ZnCdSb4 (Pc)

This crystal was built from ZnP2 (Pna21) by replacing P by Sb, then replacing 50% of the Zn by Cd in an ordered pattern.

Method
Structure relaxed by HSE06 in our DFT code. Relaxed separately: r2SCAN (our DFT code) and the machine-learned potential PET-OMat-S.

Computing times, on virtual CPUs of a shared AMD EPYC server
Method | k-points | One run
HSE06 (our DFT code) | 2×3×3 | 1.8 min on 2 CPUs
r2SCAN (our DFT code) | 3×5×5 | 2.8 min on 1 CPU
r2SCAN+rVV10 (VASP) | 3×5×5 | not given
DD-r2SCANH+SOC (our DFT code) | 2×3×3 | 3.5 min on 8 CPUs
PET-OMat-S | n/a | under 1 s on 1 CPU
One run is the wall time to compute the 12-atom cell from scratch, at fixed geometry with those k-points, plus any analysis of its bands, orbitals and charges, which differs between methods. One run of DD-r2SCANH+SOC (our DFT code) leaves out the run for its permittivity. Semilocal runs correct the energies, forces and stresses of HSE06 (our DFT code) for a coarse k-mesh, and a single run's time leaves them out.

Spin-orbit coupling is left out of the properties listed below, though the crystal holds Sb. The HSE06 k-mesh is coarse, which can put its gap about 0.05 eV off.

Structure
The crystal is monoclinic (Pc). Its primitive cell in fractional coordinates:
a, b, c = 10.918, 6.087, 6.082 Å; α, β, γ = 90°, 90.64°, 90°
Sb 0.0062 0.2456 0.8448
Sb 0.0021 0.7692 0.3271
Sb 0.5021 0.7308 0.3271
Sb 0.5062 0.2544 0.8448
Sb 0.1432 0.5956 0.6809
Sb 0.8531 0.4324 0.1656
Sb 0.3531 0.0676 0.1656
Sb 0.6432 0.9044 0.6809
Zn 0.1446 0.9048 0.9988
Zn 0.6446 0.5952 0.9988
Cd 0.8508 0.107 0.4988
Cd 0.3508 0.393 0.4988

Stability
At 0 K, HSE06 finds no imaginary vibration at the zone centre. Its HSE06 energy of mixing from ZnSb2 and CdSb2 in the Pna21 structure is +6 meV/atom.

Properties
Property | Method and value
Band gap (eV) | HSE06 gives 1.18, r2SCAN gives 0.85
Formation energy (eV/atom) | HSE06 gives −0.095, r2SCAN gives −0.068, PET-OMat-S gives 0.004
Volume per atom (Å³) | HSE06 gives 33.68, r2SCAN gives 33.49, PET-OMat-S gives 34.89
Bulk modulus (GPa) | PET-OMat-S gives 33

In HSE06 the gap is direct. GAM typically makes a semiconductor's gap 0.7 eV too narrow. GAM in the program VASP disagrees on the band gap, giving 0.44 eV. PBEsol+D3(BJ) in the program VASP disagrees on the band gap, giving 0.53 eV.